Relaxed structures: Si3H

The hydrogen that caps both faces of a (111) film of Si was replaced by F, Cl or Br. The film has 8 atoms in its cell. They relaxed, at the in-plane lattice that an earlier step gave it.

A sheet of Si3H, relaxed in PBE (GPAW):
8
Lattice="3.8717 0 0 -1.9358 3.3529 0 0 0 23.0527" pbc="T T F"
H 0 0 6.495
Si 0 0 8.003
Si 1.936 1.118 8.764
Si 1.936 1.118 11.131
Si 0 2.235 11.922
Si 0 2.235 14.289
Si 0 0 15.05
H 0 0 16.557

A sheet of Si3H, with F for the outermost H, relaxed in PBE (GPAW):
8
Lattice="3.8717 0 0 -1.9358 3.3529 0 0 0 23.343" pbc="T T F"
F 0 0 6.518
Si 0 0 8.154
Si 1.936 1.118 8.908
Si 1.936 1.118 11.277
Si 0 2.235 12.066
Si 0 2.235 14.435
Si 0 0 15.19
F 0 0 16.825

A sheet of Si3H, with Cl for the outermost H, relaxed in PBE (GPAW):
8
Lattice="3.8717 0 0 -1.9358 3.3529 0 0 0 24.243" pbc="T T F"
Cl 0 0 6.503
Si 0 0 8.584
Si 1.936 1.118 9.355
Si 1.936 1.118 11.726
Si 0 2.235 12.517
Si 0 2.235 14.888
Si 0 0 15.659
Cl 0 0 17.74

A sheet of Si3H, with Br for the outermost H, relaxed in PBE (GPAW):
8
Lattice="3.8717 0 0 -1.9358 3.3529 0 0 0 24.603" pbc="T T F"
Br 0 0 6.516
Si 0 0 8.765
Si 1.936 1.118 9.534
Si 1.936 1.118 11.906
Si 0 2.235 12.697
Si 0 2.235 15.069
Si 0 0 15.839
Br 0 0 18.087
